Relaxed structures: Fe14CoGe

One point defect at a time was put into Fe14CoGe: Fe vacancy (site 1 of 6); Co-on-Fe antisite (site 1 of 6); Fe vacancy (site 3 of 6). The perfect cell has 32 atoms. Its lattice was held, and the atoms relaxed.

Fe14CoGe (Cmmm), spin-polarized, relaxed in PBEsol:
{"group": "Cmmm", "cell": {"a": 5.65, "b": 7.911, "c": 7.91}, "sites": [["Co", "2c", 0, 0.5, 0.5], ["Fe", "2a", 0, 0, 0], ["Fe", "2b", 0, 0.5, 0], ["Fe", "4e", 0.25, 0.25, 0], ["Fe", "4f", 0.25, 0.25, 0.5], ["Fe", "8n", 0, 0.2484, 0.25], ["Fe", "8o", 0.2463, 0.5, 0.2471], ["Ge", "2d", 0, 0, 0.5]]}

Fe14CoGe (Cmmm), spin-polarized, relaxed in r2SCAN:
{"group": "Cmmm", "cell": {"a": 5.795, "b": 8.061, "c": 8.071}, "sites": [["Co", "2c", 0, 0.5, 0.5], ["Fe", "2a", 0, 0, 0], ["Fe", "2b", 0, 0.5, 0], ["Fe", "4e", 0.25, 0.25, 0], ["Fe", "4f", 0.25, 0.25, 0.5], ["Fe", "8n", 0, 0.247, 0.2508], ["Fe", "8o", 0.243, 0.5, 0.2484], ["Ge", "2d", 0, 0, 0.5]]}

A neutral Fe vacancy (site 1 of 6) in Fe14CoGe (Cmmm), 32-atom cell, spin-polarized, relaxed in PBEsol:
{"group": "Immm", "cell": {"a": 5.65, "b": 7.911, "c": 15.821}, "sites": [["Co", "4j", 0, 0.5, 0.2515], ["Fe", "2b", 0, 0.5, 0.5], ["Fe", "2c", 0, 0, 0.5], ["Fe", "2d", 0, 0.5, 0], ["Fe", "8k", 0.25, 0.25, 0.25], ["Fe", "8l", 0, 0.2505, 0.3755], ["Fe", "8l", 0, 0.2511, 0.1263], ["Fe", "8m", 0.2448, 0, 0.1189], ["Fe", "8m", 0.2484, 0.5, 0.1236], ["Fe", "8n", 0.2426, 0.2441, 0], ["Ge", "4i", 0, 0, 0.249]]}

A neutral Fe vacancy (site 1 of 6) in Fe14CoGe (Cmmm), 32-atom cell, spin-polarized, relaxed in r2SCAN:
{"group": "Immm", "cell": {"a": 5.795, "b": 8.061, "c": 16.142}, "sites": [["Co", "4j", 0, 0.5, 0.2515], ["Fe", "2b", 0, 0.5, 0.5], ["Fe", "2c", 0, 0, 0.5], ["Fe", "2d", 0, 0.5, 0], ["Fe", "8k", 0.25, 0.25, 0.25], ["Fe", "8l", 0, 0.2485, 0.3763], ["Fe", "8l", 0, 0.2496, 0.1271], ["Fe", "8m", 0.244, 0.5, 0.1245], ["Fe", "8m", 0.2485, 0, 0.1194], ["Fe", "8n", 0.2385, 0.2396, 0], ["Ge", "4i", 0, 0, 0.2483]]}

A neutral Co-on-Fe antisite (site 1 of 6) in Fe14CoGe (Cmmm), 32-atom cell, spin-polarized, relaxed in PBEsol:
{"group": "Immm", "cell": {"a": 5.65, "b": 7.911, "c": 15.821}, "sites": [["Co", "2a", 0, 0, 0], ["Co", "4j", 0, 0.5, 0.2498], ["Fe", "2b", 0, 0.5, 0.5], ["Fe", "2c", 0, 0, 0.5], ["Fe", "2d", 0, 0.5, 0], ["Fe", "8k", 0.25, 0.25, 0.25], ["Fe", "8l", 0, 0.2484, 0.1251], ["Fe", "8l", 0, 0.2485, 0.375], ["Fe", "8m", 0.2461, 0.5, 0.1234], ["Fe", "8m", 0.2462, 0.5, 0.3766], ["Fe", "8n", 0.2499, 0.2497, 0], ["Ge", "4i", 0, 0, 0.2503]]}

A neutral Co-on-Fe antisite (site 1 of 6) in Fe14CoGe (Cmmm), 32-atom cell, spin-polarized, relaxed in r2SCAN:
{"group": "Immm", "cell": {"a": 5.795, "b": 8.061, "c": 16.142}, "sites": [["Co", "2a", 0, 0, 0], ["Co", "4j", 0, 0.5, 0.2508], ["Fe", "2b", 0, 0.5, 0.5], ["Fe", "2c", 0, 0, 0.5], ["Fe", "2d", 0, 0.5, 0], ["Fe", "8k", 0.25, 0.25, 0.25], ["Fe", "8l", 0, 0.2474, 0.3748], ["Fe", "8l", 0, 0.2477, 0.126], ["Fe", "8m", 0.2432, 0.5, 0.1243], ["Fe", "8m", 0.2455, 0.5, 0.3769], ["Fe", "8n", 0.248, 0.2481, 0], ["Ge", "4i", 0, 0, 0.2497]]}

A neutral Fe vacancy (site 3 of 6) in Fe14CoGe (Cmmm), 32-atom cell, spin-polarized, relaxed in PBEsol:
{"group": "C2/m", "cell": {"a": 9.721, "b": 15.821, "c": 5.65, "beta": 125.53}, "sites": [["Co", "4f", 0.25, 0.25, 0.5], ["Fe", "2a", 0, 0, 0], ["Fe", "2c", 0, 0, 0.5], ["Fe", "2d", 0, 0.5, 0.5], ["Fe", "4g", 0, 0.2511, 0], ["Fe", "4h", 0, 0.2523, 0.5], ["Fe", "4i", 0.2445, 0.5, 0.0023], ["Fe", "4i", 0.2446, 0.5, 0.4869], ["Fe", "8j", 0.0013, 0.3788, 0.7573], ["Fe", "8j", 0.0013, 0.1251, 0.7529], ["Fe", "8j", 0.2472, 0.1246, 0.7436], ["Fe", "8j", 0.2478, 0.3774, 0.744], ["Ge", "4e", 0.25, 0.25, 0]]}

A neutral Fe vacancy (site 3 of 6) in Fe14CoGe (Cmmm), 32-atom cell, spin-polarized, relaxed in r2SCAN:
{"group": "C2/m", "cell": {"a": 9.928, "b": 16.142, "c": 5.795, "beta": 125.71}, "sites": [["Co", "4f", 0.25, 0.25, 0.5], ["Fe", "2b", 0, 0.5, 0], ["Fe", "2c", 0, 0, 0.5], ["Fe", "2d", 0, 0.5, 0.5], ["Fe", "4g", 0, 0.2485, 0], ["Fe", "4h", 0, 0.2476, 0.5], ["Fe", "4i", 0.2394, 0, 0.0006], ["Fe", "4i", 0.2405, 0, 0.4796], ["Fe", "8j", 0.0019, 0.1207, 0.7597], ["Fe", "8j", 0.0029, 0.3742, 0.7537], ["Fe", "8j", 0.2458, 0.3736, 0.7394], ["Fe", "8j", 0.2486, 0.1225, 0.7418], ["Ge", "4e", 0.25, 0.25, 0]]}
